Relaxed structures: HfZr5Au2Ag

Films of HfZr5Au2Ag with (100) faces were cut to different thicknesses. Each has the bulk's composition, and bare surfaces. Indices refer to the conventional cell of the ordered crystal (Fmm2). The in-plane lattice was held at the bulk's, and all atoms relaxed.

HfZr5Au2Ag (Fmm2), relaxed in PBEsol (VASP):
{"group": "Fmm2", "cell": {"a": 4.581, "b": 13.726, "c": 11.671}, "sites": [["Ag", "4a", 0, 0, 0.3345], ["Au", "8c", 0, 0.1627, 0.8355], ["Hf", "4a", 0, 0, 0.9952], ["Zr", "4a", 0, 0, 0.6702], ["Zr", "8c", 0, 0.1666, 0.4925], ["Zr", "8c", 0, 0.1673, 0.1721]]}

The (100) surface of HfZr5Au2Ag (Fmm2), 4.6 Å film, relaxed in r2SCAN (VASP):
18
Lattice="9.0987 0.0026 0 -1.4643 8.9801 0 0 0 15.2907" pbc="T T F"
Ag 6.385 7.512 6.091
Zr 7.311 1.508 6.504
Zr 0.31 7.459 6.504
Zr 6.811 4.509 6.568
Zr 3.352 7.449 6.568
Au 4.34 1.505 6.751
Zr 1.428 1.68 6.796
Au 0.785 4.525 6.751
Hf 3.633 4.275 6.902
Hf 7.45 8.766 8.389
Au 6.067 0.037 8.539
Au -0.942 5.994 8.539
Zr 5.245 6.171 8.495
Zr 2.994 0.018 8.722
Zr -0.465 2.958 8.722
Zr 5.592 2.97 8.787
Zr 2.03 5.997 8.787
Ag 2.567 3.021 9.199

The (100) surface of HfZr5Au2Ag (Fmm2), 4.6 Å film, relaxed in PBEsol (VASP):
18
Lattice="9.0086 0.0032 0 -1.4492 8.8912 0 0 0 15.2907" pbc="T T F"
Ag 6.308 7.422 6.158
Zr 7.253 1.477 6.535
Zr 0.288 7.396 6.535
Zr 6.76 4.466 6.577
Zr 3.318 7.391 6.577
Au 4.304 1.475 6.72
Au 0.762 4.486 6.72
Zr 1.408 1.657 6.772
Hf 3.616 4.254 6.85
Hf 7.395 8.701 8.441
Zr 5.188 6.104 8.519
Au 5.991 0.042 8.571
Au -0.925 5.919 8.571
Zr 2.98 0.019 8.714
Zr -0.462 2.944 8.714
Zr 5.517 2.952 8.756
Zr 2.024 5.921 8.756
Ag 2.528 2.975 9.132

The (100) surface of HfZr5Au2Ag (Fmm2), 6.9 Å film, relaxed in r2SCAN (VASP):
27
Lattice="9.0987 0.0026 0 -1.4643 8.9801 0 0 0 17.5814" pbc="T T F"
Zr 1.225 1.442 6.41
Zr 7.004 1.631 6.47
Zr 0.48 7.175 6.47
Ag 6.662 7.839 6.482
Au 4.075 1.406 6.637
Au 0.73 4.248 6.637
Hf 3.666 4.313 6.585
Zr 6.888 4.755 6.726
Zr 3.582 7.565 6.726
Hf 0.047 0.056 8.791
Au 6.413 0.216 8.791
Ag 2.276 2.678 8.791
Zr 5.311 3.009 8.791
Zr 8.454 3.033 8.791
Zr 2.114 5.727 8.791
Zr 5.198 6.116 8.791
Au -0.821 6.363 8.791
Zr 1.63 8.832 8.791
Au 4.075 1.406 10.944
Au 0.73 4.248 10.944
Zr 6.888 4.755 10.855
Zr 3.582 7.565 10.855
Hf 3.666 4.313 10.997
Zr 7.004 1.631 11.111
Zr 0.48 7.175 11.111
Ag 6.662 7.839 11.1
Zr 1.225 1.442 11.171

The (100) surface of HfZr5Au2Ag (Fmm2), 6.9 Å film, relaxed in PBEsol (VASP):
27
Lattice="9.0086 0.0032 0 -1.4492 8.8912 0 0 0 17.5814" pbc="T T F"
Zr 1.209 1.423 6.425
Zr 6.935 1.66 6.48
Zr 0.521 7.112 6.48
Ag 6.629 7.799 6.497
Hf 3.613 4.251 6.599
Au 4.033 1.343 6.651
Au 0.675 4.197 6.651
Zr 6.777 4.751 6.737
Zr 3.596 7.454 6.737
Hf 0.052 0.061 8.791
Au 6.32 0.251 8.791
Ag 2.227 2.62 8.791
Zr 5.227 2.982 8.791
Zr 8.329 3.022 8.791
Zr 2.1 5.639 8.791
Zr 5.172 6.086 8.791
Au -0.771 6.278 8.791
Zr 1.639 8.707 8.791
Zr 6.777 4.751 10.844
Zr 3.596 7.454 10.844
Au 4.033 1.343 10.93
Au 0.675 4.197 10.93
Hf 3.613 4.251 10.983
Zr 6.935 1.66 11.102
Zr 0.521 7.112 11.102
Ag 6.629 7.799 11.085
Zr 1.209 1.423 11.156

The (100) surface of HfZr5Au2Ag (Fmm2), 9.2 Å film, relaxed in r2SCAN (VASP):
36
Lattice="9.0987 0.0026 0 -1.4643 8.9801 0 0 0 19.8721" pbc="T T F"
Zr 7.348 1.46 6.548
Zr 6.836 4.438 6.517
Zr 0.256 7.487 6.548
Zr 3.278 7.462 6.517
Au 4.407 1.516 6.597
Zr 1.471 1.731 6.565
Au 0.785 4.594 6.597
Ag 6.352 7.474 6.577
Hf 3.589 4.222 6.687
Au 7.971 6.059 8.616
Au 4.695 8.844 8.616
Hf 0.049 0.057 8.672
Zr 5.043 5.934 8.684
Zr 3.135 0.116 8.781
Zr 5.537 2.887 8.837
Zr -0.391 3.113 8.781
Zr 1.957 5.93 8.837
Ag 2.574 3.029 9.109
Ag 6.391 7.52 10.763
Zr 7.238 1.441 11.035
Zr 0.255 7.376 11.035
Zr 6.952 4.607 11.091
Zr 3.426 7.604 11.091
Zr 1.226 1.442 11.188
Hf 3.866 4.549 11.2
Au 4.154 1.568 11.256
Au 0.877 4.353 11.256
Hf 7.406 8.714 13.185
Au 6.067 0.105 13.275
Ag 2.535 2.983 13.295
Zr 5.538 2.998 13.324
Zr 2.066 5.949 13.324
Au -0.874 6.005 13.275
Zr 5.289 6.223 13.307
Zr 8.56 2.973 13.355
Zr 1.554 8.927 13.355

The (100) surface of HfZr5Au2Ag (Fmm2), 9.2 Å film, relaxed in PBEsol (VASP):
36
Lattice="9.0086 0.0032 0 -1.4492 8.8912 0 0 0 19.8721" pbc="T T F"
Au 4.434 1.406 6.583
Zr 7.356 1.484 6.559
Zr 1.525 1.794 6.649
Zr 6.705 4.391 6.57
Au 0.673 4.602 6.583
Zr 3.253 7.325 6.57
Ag 6.295 7.407 6.618
Zr 0.278 7.499 6.559
Hf 3.489 4.105 6.736
Au 7.908 6.037 8.599
Au 4.683 8.778 8.599
Hf 0.07 0.082 8.666
Zr 4.963 5.84 8.674
Zr 3.134 0.106 8.816
Zr 5.46 2.811 8.841
Zr -0.401 3.111 8.816
Zr 1.894 5.842 8.841
Ag 2.535 2.982 9.196
Ag 6.314 7.43 10.676
Zr 7.123 1.398 11.031
Zr 0.231 7.255 11.031
Zr 6.914 4.553 11.056
Zr 3.379 7.558 11.056
Zr 1.184 1.393 11.198
Hf 3.85 4.529 11.206
Au 4.128 1.59 11.273
Au 0.903 4.331 11.273
Hf 7.269 8.552 13.136
Zr 5.304 6.241 13.223
Au 5.902 0.158 13.289
Zr 8.482 2.881 13.302
Ag 2.516 2.96 13.254
Zr 5.507 3.055 13.313
Au -0.795 5.85 13.289
Zr 2.127 5.928 13.313
Zr 1.476 8.835 13.302
